Mn2CuCoSn2 (P-6m2)

Mn2CuCoSn2 was derived from Mn2CuCoGe2 (P-6m2; itself made from MnNiGe by substitution) by replacing Ge by Sn.

PBE: plane-wave DFT (VASP), gave the structure
PET-OMat-S: machine-learned potential, relaxed for itself

Computing times, on virtual CPUs of a shared server
Method | k-points | One run
PBE (VASP) | 10×10×7 | 2.5 min on 2 CPUs
PET-OMat-S | n/a | under 1 s on 1 CPU
One run is the wall time to compute the 6-atom cell from scratch, at fixed geometry with those k-points, plus any analysis of its bands, orbitals and charges, which differs between methods.

The density of states is a broadened average over interpolated bands, and can be 20% or more from the value at the Fermi level itself. The formation energy's elemental references include antiferromagnetic fcc Mn. Bulk Mn2CuCoSn2 (Mn2CuCoSn2) was computed with parallel spins. At its relaxed geometry under PBE, one antiparallel start ends within 15 meV per magnetic atom, so the true order is left open.

The crystal is hexagonal (P-6m2). Its primitive cell in POSCAR format:
Mn2CuCoSn2
1.0
3.8126 0 -2.2012
-3.8126 0 -2.2012
0 5.5279 0
Mn Co Cu Sn
2 1 1 2
Direct
0.6667 0.3333 0.2444
0.6667 0.3333 0.7556
0.3333 0.6667 0
0 0 0.5
0.3333 0.6667 0.5
0 0 0

Property | PBE | PET-OMat-S
Formation energy (eV/atom) | 0.066 | 0.039
Spin moment per atom (μB) | 1.19 | n/a
Volume per atom (Å³) | 15.46 | 15.42
Bulk modulus (GPa) | n/a | 95
Density of states within 0.4 eV of E_F (states/eV per atom) | 0.72 | n/a

It has no band gap in PBE, and the states at the Fermi level are mainly Mn d and Co d.

At 0 K, PET-OMat-S finds no imaginary vibration in a supercell of 48 atoms. In PBE it is unstable against its elements.